Relaxed structures: Ta2Nb5N7

In Ta2Nb5N7, every N atom was replaced by C or P. Each began in the structure of Ta2Nb5N7, and the atoms and the lattice relaxed within its symmetry.

Ta2Nb5C7 (C2/m), held on the lattice of Ta2Nb5N7, relaxed in PBEsol (VASP):
{"group": "C2/m", "cell": {"a": 10.239, "b": 3.074, "c": 9.414, "beta": 96.32}, "sites": [["C", "2c", 0, 0, 0.5], ["C", "4i", 0.0716, 0.5, 0.7852], ["C", "4i", 0.1429, 0, 0.0711], ["C", "4i", 0.2152, 0.5, 0.3584], ["Nb", "2b", 0, 0.5, 0], ["Nb", "4i", 0.0721, 0, 0.2847], ["Nb", "4i", 0.2143, 0, 0.8575], ["Ta", "4i", 0.1423, 0.5, 0.5717]]}
